Relaxed structures: WSn3S5Se3

In WSn3S5Se3, every W atom was replaced by V, Nb or Mo. Each began in the structure of WSn3S5Se3, and the atoms and the lattice relaxed within its symmetry.

WSn3S5Se3 (Cm), relaxed in PBEsol (VASP):
{"group": "Cm", "cell": {"a": 12.721, "b": 7.545, "c": 7.283, "beta": 124.47}, "sites": [["S", "2a", 0.3742, 0.5, 0.121], ["S", "4b", 0.1238, 0.2742, 0.604], ["S", "4b", 0.1274, 0.2724, 0.1475], ["Se", "2a", 0.3643, 0, 0.632], ["Se", "2a", 0.3698, 0.5, 0.6356], ["Se", "2a", 0.3854, 0, 0.1127], ["Sn", "2a", 0.1248, 0.5, 0.877], ["Sn", "4b", 0.3745, 0.2506, 0.3688], ["W", "2a", 0.1302, 0.5, 0.381]]}

VSn3S5Se3 (Cm), spin-polarized, relaxed in PBEsol (VASP):
{"group": "Cm", "cell": {"a": 12.383, "b": 7.592, "c": 7.157, "beta": 123.73}, "sites": [["S", "2a", 0.3796, 0.5, 0.1306], ["S", "4b", 0.1259, 0.2742, 0.6004], ["S", "4b", 0.1267, 0.2756, 0.1413], ["Se", "2a", 0.3657, 0, 0.6344], ["Se", "2a", 0.3668, 0.5, 0.6424], ["Se", "2a", 0.3791, 0, 0.1171], ["Sn", "2a", 0.1298, 0.5, 0.8711], ["Sn", "4b", 0.3796, 0.2583, 0.3864], ["V", "2a", 0.1146, 0.5, 0.3481]]}

NbSn3S5Se3 (Cm), relaxed in PBEsol (VASP):
{"group": "Cm", "cell": {"a": 12.779, "b": 7.52, "c": 7.305, "beta": 124.82}, "sites": [["Nb", "2a", 0.148, 0.5, 0.413], ["S", "2a", 0.3695, 0.5, 0.1184], ["S", "4b", 0.1217, 0.2695, 0.6124], ["S", "4b", 0.1257, 0.2671, 0.1458], ["Se", "2a", 0.3615, 0, 0.6207], ["Se", "2a", 0.3839, 0, 0.1033], ["Se", "2a", 0.3847, 0.5, 0.6428], ["Sn", "2a", 0.1194, 0.5, 0.8792], ["Sn", "4b", 0.3691, 0.2442, 0.3531]]}

MoSn3S5Se3 (Cm), relaxed in PBEsol (VASP):
{"group": "Cm", "cell": {"a": 12.709, "b": 7.537, "c": 7.285, "beta": 124.6}, "sites": [["Mo", "2a", 0.1422, 0.5, 0.4056], ["S", "2a", 0.3724, 0.5, 0.1184], ["S", "4b", 0.1227, 0.2772, 0.6099], ["S", "4b", 0.1277, 0.2701, 0.1521], ["Se", "2a", 0.3601, 0, 0.6218], ["Se", "2a", 0.3749, 0.5, 0.6319], ["Se", "2a", 0.3882, 0, 0.107], ["Sn", "2a", 0.1199, 0.5, 0.8828], ["Sn", "4b", 0.3708, 0.2451, 0.3543]]}
